Relaxed structures from a DFT study of Mg on Ga's site in Ga2O3 (R-3c)

They can include metastable forms and reference structures, such as a clean host or a free molecule. Learned potentials proposed many of the starting structures, and made any amorphous part.

A periodic cell (Ga31MgO48, charge -1), relaxed in r2SCAN:
80
Lattice="-4.9855 -8.6352 0 -9.971 0 0 -4.9855 -2.8784 -8.9624" pbc="T T T"
Ga -14.954 -8.635 -8.666
Ga -9.955 -8.646 -8.657
Ga -12.476 -4.325 -8.655
Ga -7.477 -4.302 -8.656
O -8.942 -10.039 -7.872
O -14.188 -4.505 -7.871
O -6.777 -2.728 -7.871
O -13.991 -10.066 -7.839
O -16.673 -8.752 -7.838
O -11.699 -8.755 -7.844
O -14.197 -7.086 -7.837
O -9.207 -7.06 -7.841
O -11.478 -5.766 -7.842
O -6.507 -5.757 -7.846
O -9.221 -4.444 -7.841
O -11.701 -2.757 -7.844
Ga -12.466 -7.203 -7.014
Ga -7.467 -7.2 -7.014
Ga -9.971 -2.871 -7.014
Mg -4.983 -2.879 -7.026
Ga -17.48 -10.09 -6.437
Ga -12.433 -10.098 -6.437
Ga -9.968 -5.759 -6.431
Ga -14.951 -5.722 -6.437
O -15.722 -10.206 -5.602
O -10.734 -10.18 -5.574
O -13.213 -8.52 -5.602
O -8.231 -8.504 -5.598
O -15.928 -7.187 -5.602
O -10.949 -7.193 -5.598
O -13.214 -5.893 -5.598
O -8.236 -5.892 -5.599
O -10.722 -4.195 -5.599
O -5.759 -4.212 -5.573
O -13.416 -2.886 -5.574
O -8.462 -2.881 -5.597
Ga -14.954 -8.637 -4.791
Ga -9.974 -8.64 -4.777
Ga -12.462 -4.312 -4.777
Ga -7.471 -4.324 -4.777
Ga -12.463 -7.196 -4.189
Ga -7.476 -7.2 -4.188
Ga -9.967 -2.878 -4.188
Ga -4.983 -2.878 -4.242
O -6.494 -8.638 -3.366
O -14.198 -7.324 -3.366
O -9.216 -7.321 -3.364
O -11.702 -5.625 -3.364
O -8.989 -4.323 -3.365
O -4.003 -4.312 -3.36
O -6.713 -3.011 -3.359
O -9.211 -1.309 -3.365
O -4.233 -1.312 -3.359
O -11.489 -8.627 -3.347
O -6.725 -5.639 -3.346
O -11.693 -3.005 -3.347
Ga -9.969 -5.758 -2.531
Ga -4.977 -5.752 -2.536
Ga -7.473 -1.449 -2.535
Ga -2.498 -1.437 -2.535
Ga -14.954 -8.637 -1.945
Ga -9.98 -8.637 -1.95
Ga -12.457 -4.308 -1.95
Ga -7.469 -4.329 -1.949
O -13.215 -8.772 -1.129
O -8.246 -8.765 -1.141
O -10.736 -7.068 -1.121
O -5.737 -7.067 -1.129
O -8.453 -5.769 -1.12
O -13.433 -5.746 -1.14
O -5.735 -4.452 -1.116
O -10.717 -4.442 -1.122
O -8.228 -2.767 -1.14
O -3.248 -2.748 -1.117
O -10.954 -1.44 -1.127
O -5.966 -1.443 -1.115
Ga -12.477 -7.191 -0.283
Ga -7.473 -7.215 -0.283
Ga -9.957 -2.87 -0.282
Ga -4.983 -2.88 -0.295

A periodic cell (Ga31MgO48, charge +1), relaxed in r2SCAN:
80
Lattice="-4.9855 -8.6352 0 -9.971 0 0 -4.9855 -2.8784 -8.9624" pbc="T T T"
Ga -14.941 -8.613 -8.661
Ga -9.966 -8.618 -8.672
Ga -12.33 -4.267 -8.672
Ga -7.485 -4.284 -8.672
O -8.934 -10.015 -7.896
O -16.669 -8.677 -7.887
O -9.18 -7.046 -7.86
O -11.595 -2.669 -7.937
O -6.838 -2.704 -7.882
O -13.993 -10.025 -7.829
O -11.698 -8.742 -7.829
O -14.208 -6.949 -7.833
O -11.461 -5.756 -7.838
O -6.397 -5.662 -7.822
O -9.207 -4.449 -7.85
O -13.733 -4.101 -7.227
Ga -12.463 -7.187 -7.008
Ga -7.451 -7.153 -7.019
Ga -9.935 -2.871 -7.02
Mg -5.138 -2.708 -7.037
Ga -17.409 -10.017 -6.595
Ga -12.477 -10.073 -6.423
Ga -9.966 -5.78 -6.438
Ga -14.972 -5.744 -6.303
O -13.322 -3.244 -6.045
O -15.762 -10.222 -5.616
O -8.225 -8.555 -5.622
O -13.244 -8.529 -5.596
O -15.951 -7.21 -5.584
O -10.95 -7.213 -5.598
O -8.232 -5.915 -5.609
O -10.711 -4.219 -5.605
O -8.478 -2.881 -5.589
O -10.745 -10.209 -5.538
O -13.226 -5.966 -5.548
O -5.791 -4.18 -5.544
Ga -14.978 -8.667 -4.771
Ga -9.962 -8.651 -4.794
Ga -7.529 -4.346 -4.756
Ga -12.409 -4.437 -4.745
Ga -12.479 -7.254 -4.175
Ga -7.481 -7.224 -4.179
Ga -9.989 -2.892 -4.201
Ga -5.144 -2.907 -4.137
O -6.507 -8.659 -3.353
O -9.219 -7.356 -3.378
O -11.723 -5.663 -3.354
O -4.028 -4.302 -3.424
O -11.75 -3.017 -3.415
O -4.228 -1.382 -3.432
O -11.494 -8.656 -3.336
O -14.218 -7.346 -3.345
O -6.756 -5.64 -3.344
O -9.024 -4.325 -3.335
O -6.819 -3.016 -3.298
O -9.25 -1.329 -3.347
Ga -2.524 -1.446 -2.554
Ga -9.978 -5.792 -2.545
Ga -5.011 -5.762 -2.546
Ga -7.526 -1.423 -2.514
Ga -9.986 -8.637 -1.959
Ga -12.494 -4.318 -1.978
Ga -14.977 -8.622 -1.94
Ga -7.498 -4.307 -1.906
O -8.251 -8.773 -1.166
O -10.726 -7.057 -1.152
O -13.466 -5.738 -1.173
O -10.763 -4.477 -1.157
O -13.235 -8.781 -1.085
O -5.757 -7.06 -1.118
O -8.476 -5.738 -1.095
O -5.742 -4.434 -1.13
O -3.221 -2.748 -1.127
O -5.949 -1.462 -1.146
O -10.919 -1.435 -1.074
O -8.268 -2.708 -1.014
Ga -12.471 -7.157 -0.361
Ga -10.04 -2.968 -0.38
Ga -7.495 -7.198 -0.293
Ga -4.958 -2.886 -0.3

A periodic cell (Ga31MgO48, atomic moments summing to 0.9 μB), relaxed in r2SCAN:
80
Lattice="-4.9855 -8.6352 0 -9.971 0 0 -4.9855 -2.8784 -8.9624" pbc="T T T"
Ga -14.951 -8.636 -8.676
Ga -9.956 -8.636 -8.664
Ga -12.461 -4.323 -8.665
Ga -7.473 -4.305 -8.662
O -8.936 -10.033 -7.88
O -14.18 -4.499 -7.876
O -6.771 -2.728 -7.869
O -13.984 -10.063 -7.839
O -11.697 -8.755 -7.846
O -16.67 -8.75 -7.842
O -14.194 -7.079 -7.837
O -9.205 -7.058 -7.844
O -11.471 -5.763 -7.846
O -6.495 -5.755 -7.845
O -9.214 -4.444 -7.845
O -11.697 -2.753 -7.848
Ga -12.458 -7.197 -7.016
Ga -7.467 -7.198 -7.018
Ga -9.966 -2.872 -7.017
Mg -4.979 -2.87 -7.023
Ga -17.464 -10.089 -6.439
Ga -12.435 -10.095 -6.434
Ga -9.963 -5.757 -6.432
Ga -14.954 -5.727 -6.435
O -15.714 -10.205 -5.605
O -10.733 -10.182 -5.574
O -13.211 -8.515 -5.603
O -8.228 -8.507 -5.606
O -15.928 -7.188 -5.603
O -10.947 -7.193 -5.601
O -13.213 -5.89 -5.604
O -8.23 -5.891 -5.602
O -10.718 -4.194 -5.602
O -5.756 -4.211 -5.57
O -13.412 -2.883 -5.578
O -8.46 -2.881 -5.601
Ga -14.954 -8.636 -4.791
Ga -9.968 -8.639 -4.776
Ga -12.454 -4.313 -4.776
Ga -7.476 -4.32 -4.776
Ga -12.458 -7.195 -4.185
Ga -7.471 -7.2 -4.188
Ga -9.964 -2.878 -4.189
Ga -4.98 -2.876 -4.23
O -11.483 -8.626 -3.351
O -6.488 -8.636 -3.366
O -14.195 -7.321 -3.368
O -9.21 -7.321 -3.369
O -11.698 -5.623 -3.366
O -8.983 -4.321 -3.365
O -3.998 -4.309 -3.365
O -6.711 -3.009 -3.361
O -9.207 -1.307 -3.367
O -4.226 -1.311 -3.361
O -6.719 -5.638 -3.347
O -11.689 -3.004 -3.35
Ga -9.964 -5.758 -2.538
Ga -4.97 -5.748 -2.541
Ga -7.469 -1.446 -2.54
Ga -2.492 -1.437 -2.538
Ga -9.973 -8.635 -1.952
Ga -12.452 -4.306 -1.952
Ga -7.466 -4.328 -1.95
Ga -14.95 -8.637 -1.948
O -13.211 -8.772 -1.131
O -8.24 -8.764 -1.142
O -10.729 -7.066 -1.125
O -5.732 -7.068 -1.124
O -8.451 -5.766 -1.122
O -13.431 -5.745 -1.145
O -5.73 -4.452 -1.12
O -10.713 -4.442 -1.125
O -8.222 -2.765 -1.139
O -3.241 -2.747 -1.119
O -10.95 -1.436 -1.127
O -5.961 -1.442 -1.121
Ga -12.468 -7.189 -0.297
Ga -7.474 -7.21 -0.291
Ga -9.956 -2.868 -0.298
Ga -4.975 -2.878 -0.301

A periodic cell (Ga75MgO114, charge -1), relaxed in r2SCAN:
190
Lattice="7.4783 10.0743 4.4812 12.4638 -1.4392 -4.4812 -4.9855 11.5135 -4.4812" pbc="T T T"
O 8.242 8.441 -7.871
O 5.681 10.229 -7.871
O 8.509 11.552 -7.871
Mg 7.477 10.074 -7.023
Ga 7.48 7.229 -6.433
Ga 5.012 11.494 -6.433
Ga 9.94 11.499 -6.433
O 9.215 4.44 -5.598
O 6.498 5.761 -5.603
O 11.486 5.753 -5.603
O 4.221 7.061 -5.598
O 9.221 7.058 -5.597
O 6.703 8.744 -5.57
O 1.731 8.762 -5.603
O 11.715 8.759 -5.598
O 3.994 10.071 -5.597
O 9.016 10.069 -5.57
O 1.729 11.385 -5.598
O 6.712 11.408 -5.57
O 11.702 11.382 -5.604
O 4.232 13.078 -5.604
O 9.217 13.091 -5.597
O 6.497 14.4 -5.598
O 11.487 14.396 -5.597
O 9.215 15.705 -5.603
Ga 7.476 4.321 -4.782
Ga 12.461 4.313 -4.777
Ga -0.004 8.638 -4.777
Ga 4.988 8.631 -4.774
Ga 9.971 8.64 -4.774
Ga 7.473 12.95 -4.774
Ga 12.461 12.949 -4.782
Ga 2.496 12.951 -4.782
Ga 9.975 17.27 -4.777
Ga 12.476 1.43 -4.177
Ga 4.986 5.756 -4.19
Ga 9.971 5.758 -4.188
Ga -2.508 10.066 -4.176
Ga 2.493 10.072 -4.188
Ga 7.477 10.074 -4.238
Ga 12.462 10.075 -4.19
Ga 4.984 14.39 -4.19
Ga 9.969 14.391 -4.188
Ga 12.463 18.725 -4.177
O 8.434 0.016 -3.354
O 10.732 1.322 -3.363
O 8.231 3.012 -3.363
O 13.223 3.019 -3.362
O 5.964 4.316 -3.363
O 10.949 4.319 -3.36
O 3.248 5.628 -3.362
O 8.232 5.629 -3.363
O 13.219 5.631 -3.362
O 0.759 7.323 -3.362
O 10.729 7.323 -3.358
O -1.505 8.625 -3.362
O 3.469 8.633 -3.358
O 8.46 8.638 -3.352
O 13.443 8.633 -3.362
O 0.758 9.945 -3.359
O 5.743 9.941 -3.352
O -1.729 11.632 -3.362
O 3.25 11.643 -3.363
O 8.229 11.643 -3.352
O 13.22 11.642 -3.363
O 10.95 12.95 -3.363
O 0.984 12.952 -3.363
O -1.711 14.274 -3.354
O 3.248 14.263 -3.363
O 8.234 14.265 -3.358
O 13.217 14.258 -3.363
O 15.709 15.932 -3.354
O 5.742 15.961 -3.362
O 10.725 15.958 -3.36
O 8.455 17.267 -3.363
O 13.429 17.268 -3.363
O 10.714 18.577 -3.361
O 5.732 7.313 -3.343
O 10.741 9.943 -3.344
O 5.96 12.965 -3.344
Ga 4.982 2.88 -2.533
Ga 9.97 2.874 -2.535
Ga 14.961 2.873 -2.535
Ga -2.5 7.193 -2.535
Ga 2.493 7.196 -2.533
Ga 7.478 7.202 -2.541
Ga 12.462 7.196 -2.533
Ga -0.003 11.515 -2.535
Ga 4.991 11.509 -2.541
Ga 9.964 11.51 -2.541
Ga 14.955 11.51 -2.533
Ga 2.495 15.832 -2.533
Ga 7.477 15.829 -2.533
Ga 12.466 15.832 -2.535
Ga 9.971 20.155 -2.535
Ga 2.494 4.321 -1.951
Ga 7.478 4.32 -1.952
Ga 14.951 8.635 -1.951
Ga 2.494 12.95 -1.952
Ga 12.46 12.951 -1.952
Ga 4.987 17.266 -1.95
Ga 4.979 0.001 -1.942
Ga 12.464 4.318 -1.948
Ga 0 8.633 -1.947
Ga 4.986 8.635 -1.947
Ga 9.969 8.636 -1.947
Ga 17.449 12.947 -1.942
Ga 7.477 12.95 -1.947
Ga 0.003 17.273 -1.941
Ga 9.968 17.269 -1.948
O 4.224 1.571 -1.119
O 1.518 2.889 -1.14
O 6.498 2.879 -1.123
O -0.756 4.188 -1.122
O 4.231 4.192 -1.124
O 9.213 4.189 -1.121
O 1.736 5.887 -1.121
O 6.721 5.884 -1.121
O 11.706 5.885 -1.12
O 16.69 5.886 -1.122
O 4.003 7.195 -1.118
O 8.992 7.194 -1.121
O 13.974 7.195 -1.121
O 1.736 8.505 -1.12
O 6.721 8.504 -1.117
O 11.707 8.503 -1.118
O 16.679 8.505 -1.14
O 4.226 10.202 -1.121
O 9.215 10.203 -1.117
O 14.193 10.203 -1.124
O 1.514 11.513 -1.121
O 6.496 11.513 -1.117
O 11.483 11.514 -1.121
O 16.467 11.507 -1.119
O 4.227 12.822 -1.121
O 9.214 12.824 -1.121
O 14.198 12.822 -1.123
O 1.736 14.519 -1.123
O 6.722 14.521 -1.118
O 11.706 14.518 -1.121
O 4.007 15.825 -1.124
O 8.99 15.83 -1.12
O 1.741 17.142 -1.12
O 6.723 17.138 -1.121
O 4.235 18.827 -1.14
O 6.497 20.146 -1.122
Ga 2.478 1.445 -0.28
Ga 4.986 5.757 -0.293
Ga 9.971 5.756 -0.295
Ga 2.492 10.073 -0.295
Ga 7.477 10.074 -0.294
Ga 12.461 10.074 -0.293
Ga 17.449 10.059 -0.281
Ga 4.985 14.39 -0.293
Ga 9.969 14.391 -0.295
Ga 2.504 18.717 -0.28
Ga 4.988 2.879 0.295
Ga 2.491 7.194 0.295
Ga 7.478 7.194 0.292
Ga 12.465 7.195 0.295
Ga 4.983 11.513 0.292
Ga 9.971 11.514 0.292
Ga 14.953 11.515 0.296
Ga 2.491 15.827 0.295
Ga 7.476 15.832 0.295
O 5.747 4.45 1.121
O 3.474 5.757 1.12
O 8.458 5.753 1.115
O 5.741 7.066 1.119
O 10.729 7.066 1.116
O 3.247 8.762 1.116
O 8.234 8.762 1.115
O 13.217 8.765 1.12
O 5.963 10.075 1.115
O 10.951 10.073 1.119
O 3.246 11.385 1.115
O 8.236 11.385 1.115
O 13.213 11.388 1.12
O 5.741 13.082 1.119
O 10.728 13.083 1.115
O 3.472 14.384 1.12
O 8.456 14.393 1.115
O 5.741 15.699 1.12
Ga 4.985 8.637 1.95
Ga 9.968 8.634 1.949
Ga 7.479 12.95 1.949
Ga 7.477 10.074 2.539
O 6.493 8.634 3.351
O 9.217 9.941 3.351
O 6.722 11.646 3.351

A periodic cell (Ga75MgO114, charge +1), relaxed in r2SCAN:
190
Lattice="7.4783 10.0743 4.4812 12.4638 -1.4392 -4.4812 -4.9855 11.5135 -4.4812" pbc="T T T"
O 5.642 10.242 -7.877
O 8.531 11.574 -7.897
O 8.709 8.855 -7.238
Mg 7.343 10.25 -7.028
Ga 10.034 11.571 -6.599
Ga 4.971 11.513 -6.424
Ga 7.468 7.212 -6.308
O 9.125 9.703 -6.049
O 9.209 4.434 -5.608
O 6.495 5.748 -5.594
O 11.491 5.754 -5.6
O 4.239 7.057 -5.626
O 11.738 8.743 -5.603
O 1.752 8.76 -5.617
O 3.998 10.074 -5.597
O 1.738 11.389 -5.604
O 11.684 11.377 -5.628
O 9.232 13.037 -5.627
O 4.24 13.085 -5.593
O 6.51 14.393 -5.592
O 11.485 14.386 -5.614
O 9.225 15.692 -5.603
O 9.219 6.996 -5.546
O 6.693 8.777 -5.546
O 6.718 11.385 -5.538
Ga 7.477 4.3 -4.773
Ga 12.476 4.319 -4.782
Ga 0.036 8.624 -4.782
Ga 4.951 8.615 -4.768
Ga 7.495 12.947 -4.784
Ga 12.466 12.947 -4.793
Ga 2.502 12.957 -4.778
Ga 9.984 17.271 -4.786
Ga 10.044 8.521 -4.729
Ga 12.479 1.457 -4.197
Ga 4.982 5.746 -4.187
Ga 9.97 5.707 -4.169
Ga -2.349 10.131 -4.207
Ga 2.505 10.083 -4.193
Ga 12.466 10.074 -4.204
Ga 5.004 14.395 -4.182
Ga 9.988 14.388 -4.199
Ga 12.46 18.736 -4.184
Ga 7.35 10.046 -4.136
O -1.603 11.719 -3.459
O 8.432 0.02 -3.356
O 8.241 3.008 -3.363
O 13.229 3.026 -3.367
O 5.973 4.315 -3.371
O 10.959 4.302 -3.354
O 3.246 5.633 -3.379
O 8.23 5.62 -3.352
O 13.222 5.631 -3.358
O 0.765 7.321 -3.368
O 5.734 7.316 -3.352
O -1.485 8.642 -3.359
O 3.467 8.629 -3.366
O 8.458 8.647 -3.41
O 13.44 8.639 -3.362
O 0.777 9.942 -3.369
O 10.701 9.934 -3.424
O 8.257 11.578 -3.429
O 13.215 11.648 -3.38
O 3.25 11.653 -3.356
O 10.959 12.949 -3.376
O 1.008 12.978 -3.368
O 8.25 14.242 -3.372
O -1.697 14.325 -3.413
O 3.269 14.274 -3.357
O 13.232 14.286 -3.365
O 5.743 15.968 -3.351
O 10.757 15.964 -3.38
O 15.714 16.066 -3.354
O 8.465 17.259 -3.37
O 10.725 18.576 -3.37
O 10.748 1.31 -3.347
O 10.726 7.293 -3.333
O 5.677 9.946 -3.318
O 5.98 12.956 -3.34
O 13.548 17.353 -3.343
Ga 4.984 2.884 -2.562
Ga 14.96 2.896 -2.55
Ga 9.967 11.505 -2.559
Ga 9.976 2.868 -2.528
Ga -2.482 7.208 -2.527
Ga 2.498 7.194 -2.538
Ga 7.476 7.196 -2.538
Ga 12.476 7.195 -2.522
Ga 0.056 11.521 -2.543
Ga 4.971 11.539 -2.511
Ga 14.951 11.516 -2.538
Ga 2.499 15.827 -2.543
Ga 7.483 15.823 -2.542
Ga 12.49 15.853 -2.542
Ga 9.971 20.152 -2.545
Ga 5.001 0.013 -1.967
Ga 2.505 4.335 -1.975
Ga 0.023 8.624 -1.954
Ga 14.956 8.638 -1.95
Ga 7.47 12.959 -1.951
Ga 12.457 12.957 -1.958
Ga -0.02 17.263 -1.978
Ga 9.976 17.264 -1.965
Ga 7.488 4.319 -1.947
Ga 12.466 4.319 -1.943
Ga 4.977 8.64 -1.93
Ga 9.969 8.636 -1.935
Ga 17.454 12.948 -1.94
Ga 2.504 12.969 -1.947
Ga 4.992 17.291 -1.927
O 4.242 1.593 -1.165
O 1.52 2.908 -1.168
O 4.243 4.204 -1.152
O 11.476 11.501 -1.151
O 9.209 12.813 -1.151
O 6.512 2.879 -1.132
O -0.75 4.193 -1.124
O 9.221 4.192 -1.114
O 1.745 5.893 -1.129
O 6.733 5.892 -1.116
O 11.711 5.888 -1.108
O 16.725 5.887 -1.111
O 4.008 7.201 -1.119
O 8.99 7.199 -1.121
O 13.98 7.195 -1.121
O 1.75 8.509 -1.122
O 6.73 8.512 -1.128
O 11.705 8.507 -1.125
O 16.697 8.5 -1.148
O 4.229 10.213 -1.101
O 9.212 10.199 -1.135
O 14.199 10.205 -1.133
O 1.517 11.525 -1.124
O 6.505 11.516 -1.12
O 16.471 11.51 -1.121
O 4.232 12.836 -1.11
O 14.194 12.82 -1.131
O 1.743 14.525 -1.12
O 6.721 14.53 -1.125
O 11.709 14.523 -1.134
O 8.992 15.831 -1.14
O 3.999 15.861 -1.095
O 1.706 17.1 -1.132
O 6.727 17.148 -1.12
O 6.525 20.138 -1.146
O 4.216 18.881 -1.031
Ga 2.499 1.483 -0.364
Ga 2.444 18.62 -0.38
Ga 4.99 5.762 -0.312
Ga 9.974 5.757 -0.284
Ga 2.493 10.08 -0.291
Ga 7.481 10.079 -0.293
Ga 12.468 10.075 -0.309
Ga 17.448 10.071 -0.292
Ga 4.99 14.404 -0.289
Ga 9.968 14.389 -0.32
Ga 5.019 2.894 0.261
Ga 2.489 7.204 0.288
Ga 7.479 7.201 0.29
Ga 12.467 7.191 0.302
Ga 4.985 11.517 0.308
Ga 9.975 11.517 0.274
Ga 14.955 11.515 0.289
Ga 2.505 15.836 0.314
Ga 7.479 15.833 0.29
O 5.756 4.463 1.102
O 3.48 5.772 1.113
O 5.751 7.084 1.132
O 10.72 7.074 1.14
O 3.244 8.766 1.119
O 8.239 8.765 1.129
O 13.219 8.766 1.11
O 5.975 10.073 1.129
O 10.95 10.081 1.112
O 3.245 11.392 1.118
O 8.245 11.382 1.116
O 13.214 11.388 1.098
O 5.745 13.089 1.119
O 10.728 13.089 1.085
O 3.474 14.403 1.127
O 8.46 14.395 1.094
O 5.74 15.713 1.12
O 8.464 5.779 1.151
Ga 4.977 8.645 1.944
Ga 9.973 8.655 1.939
Ga 7.486 12.961 1.935
Ga 7.487 10.086 2.535
O 6.558 8.65 3.423
O 9.224 9.937 3.387
O 6.731 11.651 3.357

A periodic cell (Ga31MgO48, charge +1), relaxed in HSE06:
80
Lattice="-4.9855 -8.6352 0 -9.971 0 0 -4.9855 -2.8784 -8.9624" pbc="T T T"
Ga -14.934 -8.612 -8.66
Ga -9.965 -8.61 -8.668
Ga -12.322 -4.261 -8.669
Ga -7.48 -4.283 -8.675
O -8.915 -9.992 -7.904
O -16.656 -8.664 -7.881
O -9.179 -7.038 -7.861
O -9.2 -4.444 -7.853
O -11.588 -2.663 -7.937
O -6.842 -2.697 -7.887
O -13.993 -10.023 -7.833
O -11.693 -8.738 -7.824
O -14.205 -6.954 -7.83
O -11.458 -5.751 -7.836
O -6.396 -5.659 -7.82
O -13.725 -4.083 -7.215
Ga -12.462 -7.183 -7.014
Ga -7.455 -7.145 -7.021
Ga -9.93 -2.871 -7.024
Mg -5.131 -2.697 -7.036
Ga -17.391 -9.999 -6.606
Ga -12.485 -10.07 -6.418
Ga -9.971 -5.778 -6.437
Ga -14.978 -5.75 -6.293
O -13.317 -3.259 -6.064
O -15.755 -10.22 -5.62
O -8.225 -8.558 -5.622
O -13.248 -8.533 -5.592
O -15.953 -7.211 -5.579
O -10.949 -7.217 -5.601
O -13.229 -5.97 -5.55
O -8.235 -5.917 -5.612
O -10.709 -4.223 -5.603
O -8.48 -2.885 -5.589
O -10.754 -10.212 -5.534
O -5.796 -4.194 -5.525
Ga -14.98 -8.673 -4.769
Ga -9.96 -8.656 -4.8
Ga -7.535 -4.354 -4.758
Ga -12.407 -4.443 -4.75
Ga -12.484 -7.26 -4.177
Ga -7.482 -7.227 -4.175
Ga -9.99 -2.896 -4.2
Ga -5.152 -2.918 -4.124
O -6.513 -8.666 -3.353
O -9.221 -7.357 -3.381
O -11.724 -5.663 -3.365
O -4.03 -4.308 -3.423
O -11.748 -3.019 -3.416
O -4.236 -1.389 -3.436
O -11.5 -8.656 -3.33
O -14.221 -7.353 -3.342
O -6.757 -5.646 -3.339
O -9.022 -4.332 -3.341
O -6.821 -3.015 -3.285
O -9.253 -1.333 -3.347
Ga -9.982 -5.791 -2.552
Ga -2.537 -1.45 -2.566
Ga -5.01 -5.768 -2.548
Ga -7.532 -1.419 -2.513
Ga -9.991 -8.632 -1.956
Ga -12.496 -4.317 -1.981
Ga -14.983 -8.628 -1.934
Ga -7.496 -4.306 -1.9
O -8.254 -8.773 -1.172
O -10.732 -7.052 -1.158
O -13.463 -5.734 -1.18
O -10.763 -4.472 -1.162
O -13.236 -8.782 -1.084
O -5.753 -7.062 -1.114
O -8.474 -5.739 -1.093
O -5.741 -4.434 -1.126
O -3.224 -2.749 -1.136
O -5.949 -1.456 -1.133
O -10.916 -1.435 -1.064
O -8.27 -2.708 -1.011
Ga -12.478 -7.157 -0.374
Ga -10.039 -2.969 -0.379
Ga -7.491 -7.202 -0.294
Ga -4.953 -2.884 -0.299

A periodic cell (Ga31MgO48, charge -1), relaxed in HSE06:
80
Lattice="-4.9855 -8.6352 0 -9.971 0 0 -4.9855 -2.8784 -8.9624" pbc="T T T"
Ga -14.954 -8.636 -8.667
Ga -9.956 -8.639 -8.658
Ga -12.471 -4.328 -8.657
Ga -7.478 -4.305 -8.657
O -8.935 -10.028 -7.876
O -14.182 -4.516 -7.875
O -6.787 -2.726 -7.875
O -13.996 -10.067 -7.839
O -11.696 -8.756 -7.843
O -16.671 -8.749 -7.839
O -14.196 -7.09 -7.839
O -9.207 -7.058 -7.84
O -11.478 -5.767 -7.841
O -6.505 -5.755 -7.844
O -9.22 -4.444 -7.841
O -11.703 -2.759 -7.842
Ga -12.468 -7.205 -7.016
Ga -7.466 -7.198 -7.016
Ga -9.972 -2.871 -7.016
Mg -4.983 -2.88 -7.033
Ga -17.478 -10.088 -6.436
Ga -12.436 -10.096 -6.436
Ga -9.969 -5.758 -6.429
Ga -14.948 -5.726 -6.435
O -15.721 -10.206 -5.602
O -10.736 -10.18 -5.572
O -13.214 -8.519 -5.601
O -8.234 -8.504 -5.598
O -15.929 -7.188 -5.601
O -10.949 -7.193 -5.598
O -13.212 -5.892 -5.598
O -8.236 -5.89 -5.599
O -10.723 -4.195 -5.598
O -5.758 -4.215 -5.572
O -13.413 -2.884 -5.571
O -8.461 -2.883 -5.597
Ga -14.954 -8.637 -4.791
Ga -9.976 -8.639 -4.776
Ga -12.46 -4.312 -4.775
Ga -7.47 -4.324 -4.775
Ga -12.463 -7.195 -4.187
Ga -7.476 -7.2 -4.187
Ga -9.966 -2.878 -4.187
Ga -4.984 -2.88 -4.24
O -6.496 -8.638 -3.366
O -14.197 -7.323 -3.365
O -9.215 -7.32 -3.365
O -11.7 -5.626 -3.364
O -8.99 -4.325 -3.366
O -4.003 -4.314 -3.36
O -6.714 -3.009 -3.359
O -9.212 -1.309 -3.365
O -4.232 -1.312 -3.36
O -11.49 -8.626 -3.345
O -6.725 -5.64 -3.344
O -11.691 -3.004 -3.344
Ga -9.969 -5.758 -2.531
Ga -4.977 -5.752 -2.536
Ga -7.474 -1.449 -2.535
Ga -2.499 -1.438 -2.535
Ga -14.954 -8.637 -1.945
Ga -9.979 -8.638 -1.949
Ga -12.457 -4.31 -1.948
Ga -7.47 -4.328 -1.948
O -13.218 -8.772 -1.126
O -8.246 -8.766 -1.142
O -10.736 -7.069 -1.122
O -5.736 -7.069 -1.126
O -8.453 -5.768 -1.121
O -13.433 -5.747 -1.141
O -10.718 -4.442 -1.122
O -5.736 -4.45 -1.118
O -8.227 -2.766 -1.142
O -3.25 -2.75 -1.117
O -10.952 -1.438 -1.126
O -5.965 -1.444 -1.117
Ga -12.475 -7.19 -0.285
Ga -7.476 -7.213 -0.285
Ga -9.955 -2.872 -0.285
Ga -4.984 -2.88 -0.297

A periodic cell (Ga31MgO48, net moment 1 μB), relaxed in HSE06:
80
Lattice="-4.9855 -8.6352 0 -9.971 0 0 -4.9855 -2.8784 -8.9624" pbc="T T T"
Ga -14.971 -8.638 -8.672
Ga -9.964 -8.639 -8.651
Ga -12.461 -4.342 -8.672
Ga -7.478 -4.309 -8.654
O -14.028 -10.087 -7.867
O -14.163 -4.558 -7.89
O -6.785 -2.716 -7.856
O -8.991 -10.031 -7.813
O -16.691 -8.762 -7.84
O -11.71 -8.76 -7.835
O -14.202 -7.103 -7.844
O -9.209 -7.061 -7.839
O -11.473 -5.771 -7.848
O -6.503 -5.754 -7.838
O -9.224 -4.443 -7.845
O -11.735 -2.761 -7.839
Mg -4.966 -2.973 -7.088
Ga -12.472 -7.192 -7.024
Ga -7.47 -7.195 -7.019
Ga -10.006 -2.888 -7.019
Ga -12.557 -10.082 -6.517
Ga -17.489 -10.086 -6.421
Ga -9.964 -5.757 -6.435
Ga -14.953 -5.74 -6.435
O -15.731 -10.209 -5.604
O -13.23 -8.516 -5.616
O -8.23 -8.498 -5.589
O -15.93 -7.19 -5.599
O -10.944 -7.182 -5.592
O -13.214 -5.891 -5.601
O -8.232 -5.887 -5.597
O -10.727 -4.194 -5.606
O -5.743 -4.19 -5.575
O -13.45 -2.878 -5.56
O -8.468 -2.876 -5.606
O -10.824 -10.075 -5.511
Ga -14.96 -8.643 -4.786
Ga -12.45 -4.319 -4.776
Ga -7.467 -4.313 -4.794
Ga -9.913 -8.529 -4.711
Ga -12.471 -7.19 -4.199
Ga -7.442 -7.179 -4.183
Ga -9.967 -2.879 -4.187
Ga -4.923 -2.937 -4.178
O -11.484 -8.65 -3.385
O -6.493 -8.636 -3.361
O -14.193 -7.332 -3.365
O -11.694 -5.636 -3.362
O -8.975 -4.319 -3.371
O -11.693 -3.011 -3.351
O -6.687 -2.975 -3.41
O -9.212 -1.313 -3.366
O -4.231 -1.312 -3.37
O -9.185 -7.312 -3.338
O -6.707 -5.62 -3.347
O -3.978 -4.35 -3.342
Ga -4.971 -5.775 -2.519
Ga -9.967 -5.749 -2.532
Ga -7.479 -1.455 -2.535
Ga -2.489 -1.445 -2.534
Ga -7.467 -4.343 -1.954
Ga -14.952 -8.648 -1.947
Ga -9.973 -8.647 -1.92
Ga -12.453 -4.323 -1.939
O -8.216 -2.776 -1.165
O -13.218 -8.773 -1.123
O -8.239 -8.778 -1.137
O -10.744 -7.081 -1.13
O -5.733 -7.076 -1.123
O -13.437 -5.759 -1.119
O -8.455 -5.774 -1.123
O -10.716 -4.452 -1.123
O -5.736 -4.453 -1.122
O -3.248 -2.756 -1.124
O -5.964 -1.45 -1.123
O -10.95 -1.442 -1.118
Ga -12.481 -7.199 -0.275
Ga -7.47 -7.218 -0.314
Ga -9.949 -2.883 -0.294
Ga -4.976 -2.889 -0.297
